Trigonal Nb3CrAl2Ge2 from first principles

This crystal was built from Nb3CrAl2C2 (P3m1) by replacing C by Ge.

Method
PBEsol: plane-wave DFT (our DFT code), gave the structure
HSE06: hybrid DFT (our DFT code), relaxed for itself
PET-OMat-S: machine-learned potential, relaxed for itself

Computing times, on virtual CPUs of a shared AMD EPYC server
Method | k-points | One run
PBEsol (our DFT code) | 13×13×3 | 84 s on 1 CPU
r2SCAN (our DFT code) | 13×13×3 | 81 s on 1 CPU
MS0 (VASP) | 13×13×3 | not given
HSE06 (our DFT code) | 11×11×3 | 85 s on 12 CPUs
PET-OMat-S | n/a | under 1 s on 1 CPU
One run is the wall time to compute the 8-atom cell from scratch, at fixed geometry with those k-points, plus any analysis of its bands, orbitals and charges, which differs between methods.

The cell's proportions changed by 36% as it relaxed. PBEsol: This metal's shear constants change too much with the k-mesh or smearing to give. HSE06 tends to make a metal's bands too wide and its moments too large, so a GGA is often nearer to measurement. The density of states is a broadened average over interpolated bands, and can be 20% or more from the value at the Fermi level itself. Bulk Nb3CrAl2Ge2 was computed with parallel spins. At its relaxed geometry under PBEsol, the lower of two antiparallel starts ends about 55 meV per magnetic atom lower, so the moment, gap and stability given are not the ground state's.

Structure
Trigonal, P3m1 (No. 156), with a = 2.903 Å, c = 17.455 Å
Ge 1c (2/3, 1/3, 0.4260), 1c (2/3, 1/3, 0.9079)
Al 1a (0, 0, 0.6856), 1b (1/3, 2/3, 0.1671)
Cr 1b (1/3, 2/3, 0.7993)
Nb 1a (0, 0, 0.0366), 1a (0, 0, 0.2978), 1b (1/3, 2/3, 0.5538)

Properties
Property | Method and value
Formation energy (eV/atom) | PBEsol gives −0.078, PET-OMat-S gives −0.051
Spin moment per atom (μB) | PBEsol gives 0.17, HSE06 gives 0.53
Volume per atom (Å³) | PBEsol gives 15.92, PET-OMat-S gives 16.57
Bulk modulus (GPa) | PBEsol gives 150
Density of states at E_F (states/eV per atom) | PBEsol gives 0.74, HSE06 gives 0.41
Highest phonon at Γ (cm⁻¹) | PBEsol gives 364, PET-OMat-S gives 345

It has no band gap in PBEsol, and the states at the Fermi level are mainly Nb d and Cr d. It has none in HSE06 either.

Stability
At 0 K, PBEsol finds no imaginary vibration at the zone centre, though PET-OMat-S finds almost no stiffness against one strain.